Relaxed structures: RbAuTe

Superlattices of RbAuTe and CsAuTe were built with (100) interfaces. Each has n planes of Rb and then n of Cs, and n was varied. Each stands free: its atoms and lattice relaxed, so the two kinds of layer share one in-plane lattice. The two pure crystals are given unstrained, in the same structure.

RbAuTe (Pmma), relaxed in PBEsol (VASP):
{"group": "Pmma", "cell": {"a": 5.745, "b": 5.138, "c": 7.215}, "sites": [["Au", "2a", 0, 0, 0], ["Rb", "2f", 0.25, 0.5, 0.288], ["Te", "2e", 0.25, 0, 0.6964]]}

CsAuTe (Pmma), relaxed in PBEsol (VASP):
{"group": "Pmma", "cell": {"a": 5.896, "b": 5.398, "c": 7.257}, "sites": [["Au", "2a", 0, 0, 0], ["Cs", "2f", 0.25, 0.5, 0.2867], ["Te", "2e", 0.25, 0, 0.7025]]}
